Relaxed structures from a DFT study of C on Be's site in BeO (P63mc)

They can include metastable forms and reference structures, such as a clean host or a free molecule. Learned potentials proposed many of the starting structures, and made any amorphous part.

A periodic cell (Be51CO52, charge +2), relaxed in r2SCAN:
104
Lattice="6.7271 6.991 0 -2.6908 9.3213 0 4.0363 2.3303 8.741" pbc="T T T"
C -0.001 1.554 0.007
Be 1.419 3.904 0.036
Be 5.411 6.145 0.034
Be 0 6.204 0.006
Be 2.696 6.221 0.006
Be -1.366 8.468 0.033
Be 1.337 8.548 0.008
Be 3.976 8.603 0.04
Be 0.049 10.938 0.036
Be 2.666 10.884 0.005
Be 5.305 10.883 0.038
Be 1.368 13.219 0.002
Be 4.037 13.177 0.002
O 6.726 8.538 1.439
O 1.345 3.888 1.647
O 4.036 3.888 1.649
O -0.001 6.213 1.649
O 2.689 6.217 1.648
O 5.387 6.213 1.645
O -1.347 8.54 1.643
O -0.002 10.878 1.648
O 5.377 10.873 1.65
O 4.039 13.206 1.647
O 1.341 8.544 1.651
O 4.034 8.544 1.651
O 2.686 10.875 1.65
Be 2.7 3.114 2.196
Be 4.024 5.434 2.188
Be 1.347 5.457 2.197
Be 5.307 7.724 2.189
Be 0.011 7.755 2.201
Be 2.672 7.764 2.197
Be -1.27 10.05 2.189
Be 1.36 10.09 2.196
Be 4.02 10.105 2.205
Be 6.725 10.181 2.182
Be 2.694 12.428 2.185
Be 5.378 12.444 2.198
Be 4.038 14.744 2.208
O 2.688 3.107 3.83
O 1.342 5.433 3.84
O 4.036 5.443 3.83
O 0 7.769 3.841
O 2.693 7.765 3.839
O 5.393 7.776 3.804
O 8.062 7.776 3.802
O 1.341 10.099 3.841
O 4.035 10.098 3.839
O 6.727 10.087 3.796
O 2.692 12.427 3.834
O 5.381 12.423 3.84
O 4.034 14.757 3.843
Be 4.039 3.886 4.321
Be 1.343 3.885 4.362
Be 2.684 6.216 4.363
Be 5.384 6.215 4.358
Be 1.347 8.542 4.375
Be 4.03 8.55 4.373
Be 6.726 8.547 4.368
Be 0.001 10.875 4.36
Be 2.689 10.872 4.364
Be 5.377 10.874 4.373
Be 4.04 13.202 4.364
Be 6.722 13.207 4.376
Be 5.382 15.532 4.368
O 4.036 3.884 5.983
O 2.698 6.202 6.037
O 5.371 6.209 6.03
O 1.35 8.543 6.028
O 4.039 8.547 6.023
O 6.725 8.541 6.015
O 9.422 8.558 6.031
O 2.686 10.891 6.037
O 5.386 10.873 6.024
O 8.083 10.866 6.033
O 4.018 13.206 6.037
O 6.721 13.204 6.029
O 5.379 15.547 6.019
Be 4.035 5.419 6.446
Be 2.709 3.117 6.451
Be 2.697 7.766 6.548
Be 8.072 7.775 6.549
Be 1.348 10.087 6.548
Be 6.725 10.093 6.548
Be 2.672 12.439 6.455
Be 5.375 12.425 6.548
Be 8.06 12.431 6.544
Be 4.044 14.768 6.545
Be 6.726 14.761 6.549
Be 5.377 7.771 6.551
Be 4.039 10.1 6.551
O 6.734 5.45 8.21
O 2.706 7.726 8.21
O 5.376 7.743 8.211
O 8.096 7.802 8.209
O 4.019 10.114 8.213
O 6.751 10.103 8.208
O 5.34 12.432 8.209
O 8.059 12.429 8.209
O 6.726 14.756 8.207
O 8.076 17.076 8.214
O 4.035 5.222 8.26
O 9.599 10.207 8.27
O 2.51 12.542 8.271

A periodic cell (Be51CO52), relaxed in r2SCAN:
104
Lattice="6.7271 6.991 0 -2.6908 9.3213 0 4.0363 2.3303 8.741" pbc="T T T"
Be 2.723 6.239 0.006
Be 1.321 8.555 0.01
Be 4.042 8.612 0.023
Be -0.013 10.946 0.021
Be 1.355 13.231 0
Be 5.54 6.194 0.085
Be -1.496 8.516 0.081
C -0.002 0.68 0.226
O 6.729 8.428 1.493
O 1.347 3.876 1.639
O 5.379 10.863 1.641
O 4.027 3.868 1.657
O 0.005 6.194 1.655
O 2.694 6.21 1.66
O 5.361 6.162 1.722
O -1.321 8.489 1.719
O 1.351 8.534 1.663
O 4.054 8.534 1.656
O -0.016 10.86 1.655
O 2.686 10.862 1.655
O 4.032 13.183 1.657
Be 6.727 10.121 2.095
Be 2.682 3.103 2.182
Be 1.348 5.427 2.177
Be 4.016 5.412 2.203
Be 0.02 7.731 2.201
Be 5.334 7.705 2.222
Be 2.693 7.757 2.188
Be -1.295 10.03 2.22
Be 1.35 10.087 2.188
Be 4.041 10.098 2.186
Be 2.685 12.418 2.187
Be 5.383 12.415 2.182
Be 4.037 14.718 2.236
O 2.69 3.102 3.83
O 1.339 5.427 3.832
O 4.029 5.437 3.843
O 0.007 7.753 3.848
O 2.699 7.765 3.832
O 5.388 7.768 3.832
O 8.075 7.761 3.834
O 1.342 10.091 3.838
O 4.032 10.096 3.837
O 6.73 10.067 3.782
O 2.689 12.424 3.838
O 5.38 12.414 3.84
O 4.041 14.742 3.866
Be 1.343 3.876 4.351
Be 4.034 3.895 4.361
Be 2.685 6.21 4.376
Be 5.381 6.206 4.387
Be 1.35 8.53 4.371
Be 4.033 8.548 4.382
Be 6.732 8.541 4.377
Be 0.007 10.879 4.376
Be 2.687 10.874 4.374
Be 5.384 10.86 4.36
Be 4.035 13.191 4.383
Be 6.725 13.193 4.377
Be 5.388 15.522 4.39
O 4.036 3.913 5.991
O 2.674 6.227 6.005
O 5.396 6.238 6.012
O 1.342 8.533 6.001
O 4.035 8.558 6.026
O 6.742 8.562 6.019
O 9.433 8.567 6.026
O 2.679 10.894 6.028
O 5.385 10.872 6.021
O 8.081 10.876 6.019
O 4.021 13.207 6.04
O 6.713 13.198 6.024
O 5.393 15.55 6.032
Be 2.727 3.149 6.509
Be 1.346 10.068 6.542
Be 2.649 12.465 6.516
Be 4.036 5.478 6.6
Be 2.69 7.767 6.56
Be 5.39 7.786 6.564
Be 8.092 7.79 6.58
Be 4.023 10.113 6.577
Be 6.736 10.109 6.565
Be 5.369 12.427 6.561
Be 8.073 12.44 6.554
Be 4.035 14.781 6.561
Be 6.727 14.753 6.559
O 4.046 5.623 8.15
O 6.735 5.474 8.206
O 2.685 7.783 8.204
O 5.415 7.832 8.203
O 8.112 7.804 8.224
O 4.011 10.129 8.222
O 6.758 10.132 8.215
O 9.514 10.218 8.207
O 5.335 12.44 8.213
O 8.057 12.449 8.204
O 2.59 12.542 8.212
O 6.712 14.739 8.209
O 8.069 16.965 8.156
Be 5.353 6.244 8.705
Be 4.033 8.56 8.734
Be 6.708 13.205 8.74
Be 9.455 13.209 8.704
Be 8.07 15.479 8.732

A periodic cell (Be51CO52, charge -2), relaxed in r2SCAN:
104
Lattice="6.7271 6.991 0 -2.6908 9.3213 0 4.0363 2.3303 8.741" pbc="T T T"
Be 0.021 6.174 0.008
Be 2.636 10.857 0.002
Be 1.424 13.202 0.007
Be 4.056 13.23 0.011
O -0.498 2.838 0.247
Be 5.113 10.913 0.163
O 1.389 3.885 1.639
O 4.048 3.877 1.661
O 0 6.194 1.662
O 2.695 6.212 1.654
O 5.371 6.207 1.658
O -1.33 8.526 1.659
O 1.342 8.533 1.657
O 4.029 8.556 1.666
O -0.003 10.861 1.658
O 2.648 10.871 1.661
O 4.024 13.235 1.659
O 5.203 10.986 1.798
Be 6.672 10.007 1.856
O 6.741 8.454 1.991
Be 2.679 3.08 2.19
Be 1.345 5.408 2.185
Be 4.044 5.432 2.179
Be 0.001 7.755 2.18
Be 2.699 7.767 2.179
Be 5.397 7.768 2.202
Be -1.356 10.083 2.215
Be 1.321 10.09 2.188
Be 2.692 12.425 2.189
Be 5.354 12.47 2.25
Be 4.034 14.785 2.175
Be 3.983 10.091 2.252
O 2.682 3.08 3.824
O 1.343 5.43 3.83
O 4.033 5.416 3.829
O 0.013 7.751 3.84
O 2.683 7.755 3.837
O 1.353 10.082 3.842
O 2.703 12.409 3.825
O 4.047 14.757 3.824
O 5.33 7.745 3.882
O 8.123 7.727 3.893
O 4.012 10.074 3.884
O 6.713 10.124 3.903
O 5.378 12.452 3.878
Be 4.027 3.842 4.342
Be 6.729 8.557 4.281
Be 1.316 3.86 4.365
Be 2.681 6.199 4.352
Be 5.395 6.215 4.354
Be 1.35 8.533 4.377
Be 4.029 8.522 4.401
Be 0.004 10.855 4.391
Be 2.689 10.861 4.395
Be 5.394 10.86 4.376
Be 4.032 13.21 4.384
Be 6.731 13.196 4.383
Be 5.397 15.527 4.384
O 4.036 3.816 5.939
O 2.678 6.202 5.986
O 5.438 6.21 5.955
O 1.36 8.524 6.03
O 4.033 8.515 6.05
O 6.743 8.536 6.024
O 2.692 10.847 6.022
O 5.366 10.867 6.042
O 8.069 10.882 6.012
O 4.041 13.206 6.008
O 6.725 13.2 6.023
O 5.414 15.516 6.021
O 6.744 17.834 6.015
Be 4.05 5.366 6.405
Be 5.411 7.744 6.539
Be 2.689 3.091 6.597
Be 2.701 7.726 6.573
Be 8.086 7.762 6.554
Be 1.351 10.094 6.569
Be 4.032 10.081 6.577
Be 6.735 10.087 6.552
Be 2.682 12.421 6.594
Be 5.368 12.415 6.565
Be 8.068 12.411 6.557
Be 4.068 14.746 6.554
Be 6.743 14.746 6.568
C 4.367 5.395 8.045
O 9.254 9.993 8.129
O 2.814 12.379 8.148
O 2.692 7.724 8.234
O 8.08 7.729 8.213
O 5.43 7.771 8.2
O 4.035 10.054 8.219
O 6.699 10.092 8.211
O 5.385 12.402 8.208
O 7.974 12.437 8.194
O 4.219 14.736 8.195
O 6.781 14.753 8.222
O 8.082 17.084 8.21
Be 5.635 6.217 8.737
Be 6.758 8.558 8.73
Be 9.422 8.593 8.726
Be 2.682 10.931 8.736
Be 5.373 10.853 8.734
Be 8.118 10.857 8.727
Be 4.013 13.182 8.729

A periodic cell (Be51CO52, charge -4), relaxed in r2SCAN:
104
Lattice="6.7271 6.991 0 -2.6908 9.3213 0 4.0363 2.3303 8.741" pbc="T T T"
Be 1.348 13.156 0.015
Be 4.013 13.254 0.007
Be 4.662 8.737 0.057
O 6.149 9.122 0.261
Be -0.054 2.946 1.446
O 1.427 3.882 1.67
O 4.059 3.86 1.677
O 0.008 6.2 1.657
O 2.71 6.219 1.657
O 5.386 6.216 1.658
O -1.334 8.525 1.671
O 1.349 8.542 1.661
O 4.096 8.563 1.679
O 0.017 10.854 1.673
O 2.695 10.869 1.665
O 5.314 10.956 1.676
O 4.027 13.228 1.669
Be 2.737 7.784 2.126
Be 2.678 3.087 2.206
Be 1.354 5.394 2.175
Be 4.04 5.43 2.178
Be 0.014 7.748 2.177
Be 5.406 7.764 2.25
Be -1.296 10.063 2.25
Be 1.36 10.089 2.181
Be 4.076 10.11 2.204
Be 2.701 12.419 2.197
Be 5.391 12.422 2.211
Be 4.038 14.777 2.189
O 6.795 8.507 2.282
O 2.693 3.077 3.847
O 1.348 5.444 3.819
O 4.034 5.412 3.829
O 0.017 7.739 3.839
O 2.69 7.777 3.812
O 1.381 10.086 3.831
O 2.701 12.419 3.843
O 4.04 14.759 3.839
O 5.303 7.719 3.901
O 8.192 7.681 3.911
Be 6.754 8.606 3.931
O 4.04 10.097 3.862
O 5.374 12.452 3.86
O 6.714 10.166 4.044
Be 2.683 6.219 4.344
Be 1.308 3.876 4.392
Be 4.02 3.862 4.391
Be 5.377 6.213 4.4
Be 1.355 8.534 4.363
Be 4.036 8.54 4.399
Be 0.024 10.843 4.394
Be 2.708 10.865 4.391
Be 5.407 10.867 4.416
Be 4.036 13.208 4.395
Be 6.737 13.186 4.38
Be 5.399 15.514 4.413
O 2.654 6.255 5.936
O 4.019 3.846 5.996
O 5.41 6.213 5.991
O 1.332 8.541 6.008
O 4.03 8.548 6.036
O 2.676 10.854 6.017
O 8.077 10.92 6.012
O 4.028 13.211 6.018
O 6.715 13.207 6.02
O 5.387 15.496 6.036
O 6.745 17.808 5.983
O 6.752 8.526 6.102
O 5.331 10.9 6.06
Be 4.037 5.423 6.582
Be 2.692 7.763 6.553
Be 5.428 7.769 6.555
Be 8.053 7.766 6.569
Be 1.334 10.103 6.564
Be 4.026 10.102 6.593
Be 6.738 10.073 6.597
Be 9.369 10.057 6.555
Be 2.657 12.442 6.635
Be 5.367 12.423 6.586
Be 8.095 12.428 6.564
Be 4.015 14.747 6.592
Be 6.723 14.746 6.572
O 9.04 9.804 8
O 6.804 5.397 8.216
C 4.022 5.594 8.213
O 8.041 7.649 8.239
O 5.4 7.781 8.204
O 2.625 7.904 8.184
O 4.005 10.071 8.227
O 6.568 10.052 8.185
O 2.851 12.32 8.162
O 5.407 12.431 8.222
O 8.055 12.493 8.179
O 6.744 14.75 8.223
O 8.041 17.101 8.21
Be 5.433 6.22 8.736
Be 4.046 8.518 8.725
Be 9.354 8.527 8.708
Be 6.731 8.579 8.694
Be 2.676 10.909 8.734
Be 5.379 10.854 8.717
Be 3.997 13.177 8.731
Be 6.742 13.17 8.739
Be 9.394 13.368 8.685

A periodic cell (Be51CO52, charge -3, atomic moments summing to 0.6 μB), relaxed in r2SCAN:
104
Lattice="6.7271 6.991 0 -2.6908 9.3213 0 4.0363 2.3303 8.741" pbc="T T T"
Be 5.314 10.834 0.043
Be 1.379 13.186 0.007
Be 4.054 13.215 0.009
O -0.503 2.513 0.33
O 1.379 3.879 1.646
O 4.043 3.865 1.667
O 0.004 6.203 1.662
O 2.703 6.217 1.659
O 5.375 6.203 1.656
O -1.328 8.519 1.666
O 1.345 8.541 1.66
O 4.05 8.555 1.667
O 0.001 10.856 1.664
O 2.676 10.873 1.66
O 4.023 13.235 1.666
Be 6.674 9.972 1.766
O 5.274 10.984 1.752
Be 2.669 3.084 2.189
Be 1.34 5.403 2.178
Be 4.039 5.424 2.179
Be 0.008 7.748 2.182
Be 5.368 7.74 2.217
Be 2.706 7.776 2.171
O 6.759 8.442 2.225
Be -1.303 10.047 2.236
Be 1.344 10.096 2.185
Be 4.036 10.109 2.218
Be 2.697 12.424 2.19
Be 5.367 12.455 2.23
Be 4.035 14.778 2.185
O 2.684 3.077 3.829
O 1.339 5.434 3.817
O 4.026 5.411 3.824
O 0.014 7.743 3.842
O 2.677 7.771 3.822
O 1.372 10.086 3.837
O 2.7 12.416 3.83
O 4.042 14.761 3.835
O 5.282 7.718 3.891
O 8.182 7.691 3.909
Be 6.737 8.559 3.93
O 4.029 10.087 3.868
O 6.714 10.154 3.95
O 5.372 12.456 3.874
Be 2.672 6.211 4.335
Be 1.316 3.865 4.375
Be 4.022 3.851 4.361
Be 5.378 6.21 4.381
Be 1.348 8.535 4.376
Be 4.023 8.534 4.407
Be 0.02 10.851 4.402
Be 2.701 10.867 4.394
Be 5.4 10.866 4.394
Be 4.029 13.211 4.394
Be 6.731 13.191 4.383
Be 5.399 15.516 4.411
O 2.646 6.236 5.934
O 4.026 3.831 5.955
O 5.417 6.22 5.972
O 1.347 8.534 6.022
O 4.029 8.535 6.044
O 2.689 10.85 6.019
O 8.076 10.893 6.009
O 4.028 13.211 6.019
O 6.714 13.205 6.021
O 5.395 15.507 6.038
O 6.75 17.826 6.008
O 6.75 8.54 6.085
O 5.361 10.88 6.055
Be 4.001 5.405 6.467
Be 5.427 7.771 6.546
Be 8.079 12.422 6.544
Be 2.684 3.084 6.585
Be 2.701 7.738 6.574
Be 8.064 7.772 6.555
Be 1.349 10.095 6.571
Be 4.032 10.091 6.584
Be 6.745 10.075 6.551
Be 2.662 12.438 6.626
Be 5.364 12.423 6.574
Be 4.023 14.752 6.579
Be 6.732 14.75 6.57
C 4.197 5.531 8.08
O 9.213 9.916 8.089
O 6.833 5.423 8.211
O 8.077 7.704 8.228
O 2.675 7.785 8.216
O 5.447 7.84 8.212
O 4.049 10.067 8.223
O 6.714 10.128 8.226
O 2.832 12.335 8.166
O 5.402 12.429 8.214
O 8.02 12.451 8.172
O 6.758 14.753 8.22
O 8.081 17.074 8.212
Be 5.508 6.279 8.715
Be 4.055 8.513 8.734
Be 6.769 8.582 8.718
Be 9.414 8.554 8.713
Be 2.695 10.909 8.732
Be 5.388 10.872 8.731
Be 8.186 10.881 8.718
Be 3.993 13.187 8.728
Be 6.721 13.192 8.737

A periodic cell (Be51CO52, charge -1, atomic moments summing to 0.8 μB), relaxed in r2SCAN:
104
Lattice="6.7271 6.991 0 -2.6908 9.3213 0 4.0363 2.3303 8.741" pbc="T T T"
Be 0.007 6.188 0.016
Be 2.622 10.864 0.009
Be 1.408 13.199 0.012
Be 4.043 13.23 0.01
Be 1.59 3.933 0.055
Be 5.104 10.926 0.162
O 1.367 3.89 1.663
O 4.046 3.878 1.666
O 0.001 6.204 1.665
O 2.696 6.21 1.654
O 5.381 6.21 1.659
O -1.339 8.544 1.653
O 1.341 8.537 1.656
O 4.029 8.552 1.656
O 0.003 10.868 1.659
O 2.67 10.872 1.664
O 4.037 13.215 1.656
O 5.305 10.928 1.756
O 6.74 8.531 1.926
Be 2.692 3.079 2.198
Be 1.349 5.437 2.198
Be 4.051 5.438 2.18
Be -0.005 7.771 2.183
Be 2.699 7.77 2.181
Be 5.413 7.788 2.176
Be -1.37 10.106 2.197
Be 1.329 10.09 2.192
Be 4.005 10.081 2.236
Be 6.716 10.057 2.212
Be 2.698 12.422 2.192
Be 5.371 12.454 2.236
Be 4.043 14.779 2.172
O 2.684 3.086 3.831
O 1.352 5.437 3.842
O 4.043 5.422 3.838
O 0.014 7.756 3.841
O 2.692 7.755 3.841
O 1.356 10.083 3.842
O 2.704 12.413 3.829
O 4.053 14.753 3.82
O 8.105 7.739 3.883
O 5.352 7.76 3.867
O 4.028 10.08 3.87
O 6.723 10.131 3.882
O 5.385 12.441 3.867
Be 4.034 3.84 4.338
Be 5.415 6.226 4.327
Be 6.734 8.54 4.33
Be 1.343 3.879 4.385
Be 2.691 6.207 4.357
Be 1.354 8.534 4.378
Be 4.036 8.527 4.394
Be 0.004 10.85 4.386
Be 2.693 10.862 4.388
Be 5.379 10.875 4.394
Be 4.039 13.209 4.379
Be 6.732 13.204 4.386
Be 5.4 15.528 4.377
O 5.447 6.22 5.947
O 4.038 3.823 5.953
O 2.712 6.187 6.02
O 1.366 8.518 6.034
O 4.041 8.517 6.049
O 6.742 8.542 6.024
O 2.695 10.847 6.019
O 5.369 10.867 6.037
O 8.063 10.881 6.012
O 4.043 13.211 6.009
O 6.731 13.2 6.027
O 5.411 15.519 6.022
O 6.741 17.83 6.01
Be 4.111 5.38 6.296
Be 5.41 7.756 6.539
Be 4.078 14.749 6.548
Be 2.673 3.072 6.592
Be 2.706 7.733 6.572
Be 8.088 7.759 6.56
Be 1.352 10.09 6.564
Be 4.029 10.083 6.578
Be 6.727 10.092 6.563
Be 2.694 12.409 6.586
Be 5.37 12.419 6.565
Be 8.064 12.408 6.568
Be 6.743 14.747 6.565
C 4.37 5.298 8.036
O 9.207 9.954 8.12
O 2.794 12.4 8.148
O 6.851 5.426 8.206
O 2.691 7.713 8.238
O 5.406 7.749 8.208
O 8.061 7.717 8.214
O 4.023 10.058 8.219
O 6.674 10.085 8.212
O 5.371 12.411 8.209
O 7.952 12.439 8.209
O 6.761 14.753 8.219
O 8.077 17.081 8.206
O 3.443 5.016 8.731
Be 6.751 8.554 8.734
Be 9.41 8.568 8.73
Be 8.074 10.832 8.722
Be 2.67 10.937 8.734
Be 5.357 10.859 8.739
Be 4.011 13.177 8.737

A periodic cell (Be51CO52, charge +1, atomic moments summing to 0.8 μB), relaxed in r2SCAN:
104
Lattice="6.7271 6.991 0 -2.6908 9.3213 0 4.0363 2.3303 8.741" pbc="T T T"
Be 1.446 3.934 0.038
Be -0.008 6.215 0.006
Be -1.394 8.496 0.036
Be 1.315 8.546 0.007
Be 0.087 10.935 0.042
Be 5.323 10.866 0.031
Be 1.371 13.205 0.005
C 0.221 1.683 0.097
O 6.83 8.605 1.506
O 2.697 6.224 1.646
O 5.387 6.221 1.635
O 4.041 8.55 1.635
O 2.707 10.874 1.649
O 5.394 10.875 1.649
O 1.375 3.911 1.659
O 4.052 3.887 1.658
O 0.003 6.221 1.652
O -1.347 8.554 1.653
O 1.345 8.55 1.657
O 0.037 10.888 1.662
O 4.045 13.209 1.65
Be 5.321 7.736 2.148
Be 2.72 3.124 2.209
Be 4.038 5.441 2.181
Be 1.36 5.469 2.196
Be 0.012 7.766 2.194
Be 2.692 7.771 2.183
Be -1.251 10.073 2.2
Be 1.379 10.095 2.2
Be 4.038 10.094 2.19
Be 6.753 10.194 2.2
Be 2.701 12.428 2.188
Be 5.383 12.444 2.192
Be 4.026 14.759 2.188
O 2.69 3.109 3.836
O 1.346 5.447 3.836
O 4.038 5.438 3.837
O 0 7.77 3.835
O 2.696 7.766 3.837
O 5.398 7.776 3.791
O 8.067 7.771 3.805
O 1.355 10.095 3.839
O 4.035 10.099 3.836
O 6.725 10.092 3.805
O 2.692 12.428 3.841
O 5.381 12.432 3.837
O 4.036 14.757 3.834
Be 1.341 3.891 4.365
Be 4.029 3.879 4.36
Be 2.692 6.216 4.369
Be 5.386 6.215 4.354
Be 1.349 8.542 4.376
Be 4.037 8.548 4.362
Be 6.729 8.546 4.365
Be 0.004 10.871 4.366
Be 2.69 10.876 4.372
Be 5.374 10.879 4.369
Be 4.035 13.206 4.37
Be 6.726 13.209 4.377
Be 5.382 15.53 4.37
O 4.008 3.872 6.024
O 2.704 6.196 6.042
O 5.371 6.204 6.026
O 1.353 8.537 6.027
O 4.034 8.545 6.018
O 6.714 8.539 6.007
O 9.404 8.513 5.987
O 2.677 10.895 6.043
O 5.362 10.875 6.013
O 8.037 10.879 5.987
O 4.014 13.201 6.039
O 6.721 13.202 6.025
O 5.376 15.526 6.013
Be 4.037 5.402 6.483
Be 5.373 7.768 6.55
Be 2.653 12.447 6.486
Be 8.063 12.411 6.549
Be 2.694 7.759 6.554
Be 8.061 7.758 6.552
Be 1.326 10.096 6.55
Be 4.023 10.102 6.553
Be 6.706 10.097 6.551
Be 9.348 10.059 6.557
Be 5.376 12.423 6.551
Be 4.043 14.761 6.552
Be 6.728 14.754 6.551
O 9.177 9.96 8.106
O 6.753 5.444 8.216
O 2.704 7.732 8.213
O 8.034 7.718 8.2
O 5.363 7.758 8.205
O 3.988 10.123 8.212
O 6.645 10.094 8.199
O 5.364 12.433 8.209
O 8.076 12.409 8.205
O 6.736 14.747 8.205
O 8.059 17.088 8.206
O 4.135 5.313 8.302
O 2.628 12.572 8.303
Be 9.365 8.537 8.705
Be 6.723 8.551 8.731
Be 8.033 10.83 8.705
Be 6.736 13.197 8.738
Be 8.068 15.525 8.74

A periodic cell (Be51CO52, charge +1, atomic moments summing to 0.8 μB), relaxed in r2SCAN:
104
Lattice="6.7271 6.991 0 -2.6908 9.3213 0 4.0363 2.3303 8.741" pbc="T T T"
Be 1.387 3.881 0.044
Be -0.012 6.199 0.019
Be 2.688 6.213 0.016
Be 5.403 6.163 0.043
Be -1.383 8.485 0.043
Be 1.326 8.542 0.018
Be 3.992 8.582 0.049
Be 0.005 10.918 0.042
Be 2.657 10.874 0.013
Be 5.312 10.86 0.048
Be 1.35 13.213 0.012
Be 4.029 13.174 0.014
O 1.317 3.871 1.654
O 4.021 3.875 1.654
O -0.016 6.205 1.66
O 2.675 6.207 1.656
O 5.373 6.219 1.654
O -1.359 8.549 1.653
O 1.333 8.535 1.657
O 4.034 8.533 1.66
O -0.026 10.861 1.652
O 2.676 10.864 1.653
O 5.38 10.859 1.659
O 4.027 13.206 1.653
O 6.715 8.536 1.954
Be 2.665 3.092 2.192
Be 1.329 5.433 2.196
Be 4.022 5.435 2.184
Be -0.012 7.76 2.198
Be 2.678 7.759 2.199
Be 1.332 10.085 2.192
Be 4.029 10.088 2.204
Be 2.685 12.419 2.183
Be 5.367 12.422 2.199
Be 4.026 14.763 2.203
Be 5.389 7.773 2.252
Be -1.379 10.098 2.254
Be 6.711 10.066 2.253
O 2.667 3.093 3.833
O 1.331 5.43 3.844
O 4.02 5.435 3.828
O -0.012 7.757 3.845
O 2.674 7.767 3.846
O 1.339 10.09 3.838
O 4.027 10.086 3.845
O 2.683 12.418 3.828
O 5.371 12.421 3.845
O 4.025 14.755 3.847
O 5.339 7.746 3.901
O 8.091 7.74 3.902
O 6.709 10.126 3.901
Be 4.02 3.876 4.301
Be 1.324 3.884 4.38
Be 2.669 6.215 4.355
Be 5.369 6.207 4.374
Be 1.329 8.537 4.377
Be 4.018 8.536 4.398
Be 6.715 8.537 4.365
Be -0.004 10.856 4.378
Be 2.683 10.859 4.355
Be 5.364 10.874 4.399
Be 4.032 13.203 4.356
Be 6.712 13.201 4.378
Be 5.376 15.522 4.397
O 4.025 3.877 5.941
O 2.678 6.202 6.021
O 5.362 6.196 6.034
O 1.338 8.536 6.037
O 6.71 8.536 6.045
O 9.415 8.546 6.037
O 2.678 10.872 6.021
O 8.072 10.873 6.04
O 4.016 13.199 6.022
O 6.71 13.194 6.037
O 4.014 8.541 6.05
O 5.365 10.872 6.052
O 5.37 15.525 6.05
Be 2.692 3.108 6.434
Be 4.019 5.418 6.43
Be 2.668 12.426 6.424
Be 2.68 7.754 6.564
Be 5.365 7.76 6.559
Be 8.059 7.767 6.554
Be 1.338 10.085 6.552
Be 4.022 10.093 6.564
Be 6.716 10.088 6.557
Be 5.361 12.421 6.562
Be 8.052 12.426 6.558
Be 6.718 14.75 6.563
Be 4.027 14.755 6.557
O 2.521 12.511 8.149
O 4.02 5.246 8.154
O 6.718 5.437 8.216
O 2.695 7.719 8.222
O 5.365 7.736 8.223
O 8.088 7.792 8.217
O 4.006 10.11 8.221
O 6.74 10.099 8.22
O 9.565 10.181 8.154
O 5.324 12.429 8.221
O 8.051 12.418 8.221
O 6.715 14.751 8.218
O 8.066 17.071 8.216
C 4.024 3.875 8.498

A periodic cell (Be51CO52), relaxed in r2SCAN:
104
Lattice="6.7271 6.991 0 -2.6908 9.3213 0 4.0363 2.3303 8.741" pbc="T T T"
Be 1.427 3.849 0.007
Be 0.002 6.16 0.006
Be 2.704 6.225 0
Be 5.45 6.233 0.015
Be 3.994 8.633 0.024
C 6.049 9.117 0.19
Be 5.209 10.712 0.151
O 6.633 8.648 1.49
O 1.327 3.897 1.646
O 4.033 3.912 1.646
O 5.381 6.258 1.644
O -1.351 8.562 1.637
O 1.329 8.56 1.645
O -0.01 10.901 1.628
O 4.025 13.239 1.649
O -0.006 6.221 1.663
O 2.685 6.231 1.65
O 3.985 8.57 1.675
O 2.666 10.901 1.653
O 5.322 10.941 1.754
Be -1.326 10.108 2.084
Be 2.687 3.12 2.173
Be 1.342 5.459 2.186
Be 4.029 5.456 2.18
Be -0.006 7.782 2.175
Be 2.657 7.78 2.196
Be 5.308 7.787 2.189
Be 1.327 10.115 2.175
Be 3.987 10.125 2.242
Be 6.694 10.195 2.221
Be 2.687 12.451 2.183
Be 5.359 12.48 2.211
Be 4.038 14.786 2.175
O 2.689 3.122 3.82
O 1.342 5.449 3.838
O 4.042 5.454 3.828
O -0.007 7.79 3.828
O 2.682 7.771 3.847
O 5.387 7.792 3.815
O 8.045 7.803 3.774
O 1.331 10.108 3.83
O 6.723 10.115 3.835
O 2.697 12.438 3.823
O 5.377 12.455 3.85
O 4.034 14.781 3.82
O 4.023 10.101 3.865
Be 4.049 3.886 4.346
Be -0.01 10.892 4.348
Be 5.376 15.563 4.348
Be 1.351 3.9 4.371
Be 2.692 6.217 4.378
Be 5.388 6.228 4.36
Be 4.025 8.547 4.388
Be 1.341 8.554 4.378
Be 6.724 8.564 4.371
Be 2.68 10.885 4.379
Be 5.369 10.898 4.385
Be 4.034 13.226 4.377
Be 6.718 13.229 4.371
O 4.06 3.864 5.971
O 2.712 6.182 6.038
O 5.396 6.213 6.009
O 1.362 8.544 6.029
O 4.043 8.522 6.029
O 6.733 8.55 6.02
O 9.425 8.571 6.022
O 2.702 10.855 6.002
O 5.385 10.877 6.026
O 8.084 10.882 6.022
O 4.051 13.225 6.004
O 6.722 13.229 6.005
O 5.396 15.567 6.003
Be 2.737 3.144 6.508
Be 4.084 5.38 6.502
Be 8.047 12.449 6.543
Be 4.062 14.764 6.548
Be 6.736 14.778 6.55
Be 2.703 7.73 6.589
Be 5.389 7.757 6.56
Be 8.089 7.79 6.553
Be 1.366 10.104 6.552
Be 4.039 10.082 6.565
Be 6.732 10.106 6.558
Be 2.723 12.408 6.597
Be 5.378 12.439 6.554
O 4.272 5.207 8.141
O 2.853 12.314 8.144
O 6.795 5.455 8.197
O 2.702 7.684 8.236
O 5.405 7.726 8.209
O 8.115 7.824 8.206
O 4.065 10.027 8.207
O 6.742 10.098 8.206
O 9.509 10.233 8.229
O 5.393 12.427 8.198
O 7.935 12.466 8.167
O 6.731 14.789 8.203
O 8.089 17.085 8.2
Be 2.729 10.884 8.702
Be 5.374 10.872 8.726
Be 4.021 13.178 8.69
Be 6.664 13.242 8.73
Be 8.095 15.524 8.736
Be 5.412 15.568 8.734
